Crystal record: Rh4Co5 (I4/mmm)

The starting structure is a calculated one from the Alexandria database (agm003266965).

The geometry is from PBEsol (our DFT code, 420 eV cutoff) under symmetry constraints. Single-point runs followed with the hybrid HSE06 (our DFT code) and rMS-RPBEl (VASP). Values from the machine-learned potential MACE-MPA-0 follow a separate relaxation.

Computing times, on virtual CPUs of a shared AMD EPYC server
Method | k-points | One run
PBEsol (our DFT code) | 10×10×10 | 2 min on 1 CPU
rMS-RPBEl (VASP) | 10×10×10 | not given
r2SCAN (GPAW) | 10×10×10 | not given
HSE06 (our DFT code) | 10×10×10 | 1.7 min on 16 CPUs
HISS (our DFT code) | 10×10×10 | 1.9 min on 16 CPUs
MACE-MPA-0 | n/a | under 1 s on 1 CPU
PBEsol+DMFT (w2dynamics) | 10×10×10 | not given
One run is the wall time to compute the 9-atom cell from scratch, at fixed geometry with those k-points, plus any analysis of its bands, orbitals and charges, which differs between methods. DMFT's k-points and times are for primitive cells, which can have fewer atoms, and one run covers its bands and all the iterations of its loop.

HSE06 tends to make a metal's bands too wide and its moments too large, so a GGA is often nearer to measurement. rMS-RPBEl is a regularised meta-GGA “made simple”, meant for molecules on metals. The density of states is a broadened average over interpolated bands, and can be 20% or more from the value at the Fermi level itself. Bulk Rh4Co5 was computed with parallel spins. At its relaxed geometry under PBEsol, the lower of two antiparallel starts ends within 15 meV per magnetic atom, so the true order is left open.

{"space_group": "I4/mmm (No. 139)", "abc_angstrom": [7.654, 7.654, 3.662], "angles": [90, 90, 90], "sites": [["Co", "2a", 0, 0, 0], ["Co", "8h", 0.3375, 0.3375, 0], ["Rh", "8i", 0, 0.3238, 0]]}

Property | PBEsol | HSE06 | MACE-MPA-0 | rMS-RPBEl
Formation energy (eV/atom) | 0.073 | n/a | 0.061 | n/a
Spin moment per atom (μB) | 1.03 | 1.60 | n/a | 1.29
Volume per atom (Å³) | 11.92 | n/a | 12.66 | n/a
Bulk modulus (GPa) | 243 | n/a | 215 | n/a
Density of states at E_F (states/eV per atom) | 1.41 | 0.48 | n/a | 1.06
Shear modulus (GPa) | 122 | n/a | 109 | n/a

It has no band gap in PBEsol, and the states at the Fermi level are mainly Co d and Rh d. It has none in HSE06 or HISS either. Dynamical mean-field theory (PBEsol+DMFT in w2dynamics; U = 7.3 eV and J = 0.88 eV on Co d; U = 4.5 eV and J = 0.67 eV on Rh d) describes the paramagnet at 600 K. Such results depend on U and J. The paramagnet is a Fermi liquid. It has a mass enhancement of 2.0 and unscreened d moments of up to 0.8 μB.

At 0 K, PBEsol finds no imaginary vibration at the zone centre. In PBEsol it is unstable against its elements.